Relaxed structures: K2NaNbO4

In K2NaNbO4, one K atom in 10 (site 2 of 2) was replaced by Rb or Sr. All runs used one cell of 40 atoms, in which the atoms and the lattice relaxed.

Rb substituting for K (site 2 of 2) in K2NaNbO4 (I-4), 1 in 10, relaxed in PBEsol:
{"group": "I-4", "cell": {"a": 13.612, "c": 7.8}, "sites": [["K", "2c", 0, 0.5, 0.25], ["K", "8g", 0.0957, 0.2994, 0.0097], ["K", "8g", 0.1022, 0.7966, 0.7656], ["Na", "2d", 0, 0.5, 0.75], ["Na", "8g", 0.1055, 0.8013, 0.2469], ["Nb", "2a", 0, 0, 0], ["Nb", "8g", 0.0988, 0.3021, 0.4992], ["O", "8g", 0.0094, 0.6809, 0.3579], ["O", "8g", 0.0219, 0.1109, 0.1327], ["O", "8g", 0.0737, 0.1999, 0.6502], ["O", "8g", 0.0795, 0.6211, 0.8899], ["O", "8g", 0.2128, 0.2719, 0.3795], ["Rb", "2b", 0, 0, 0.5]]}

Rb substituting for K (site 2 of 2) in K2NaNbO4 (I-4), 1 in 10, relaxed in r2SCAN:
{"group": "I-4", "cell": {"a": 13.724, "c": 7.681}, "sites": [["K", "2c", 0, 0.5, 0.25], ["K", "8g", 0.0961, 0.3, 0.0033], ["K", "8g", 0.1031, 0.7981, 0.7691], ["Na", "2d", 0, 0.5, 0.75], ["Na", "8g", 0.1057, 0.8003, 0.2485], ["Nb", "2a", 0, 0, 0], ["Nb", "8g", 0.0981, 0.302, 0.5015], ["O", "8g", 0.0097, 0.6812, 0.3589], ["O", "8g", 0.0193, 0.1106, 0.1346], ["O", "8g", 0.0742, 0.2004, 0.6551], ["O", "8g", 0.0813, 0.6203, 0.8838], ["O", "8g", 0.2114, 0.273, 0.3793], ["Rb", "2b", 0, 0, 0.5]]}

Sr substituting for K (site 2 of 2) in K2NaNbO4 (I-4), 1 in 10, relaxed in PBEsol:
{"group": "I-4", "cell": {"a": 12.495, "c": 9.851}, "sites": [["K", "2c", 0, 0.5, 0.25], ["K", "8g", 0.0957, 0.305, 0.0036], ["K", "8g", 0.1012, 0.7963, 0.7588], ["Na", "2d", 0, 0.5, 0.75], ["Na", "8g", 0.1023, 0.8021, 0.245], ["Nb", "2a", 0, 0, 0], ["Nb", "8g", 0.0972, 0.2916, 0.496], ["O", "8g", 0.017, 0.68, 0.3827], ["O", "8g", 0.0237, 0.1197, 0.1076], ["O", "8g", 0.0678, 0.1658, 0.5954], ["O", "8g", 0.0926, 0.6154, 0.8895], ["O", "8g", 0.2208, 0.2724, 0.3955], ["Sr", "2b", 0, 0, 0.5]]}
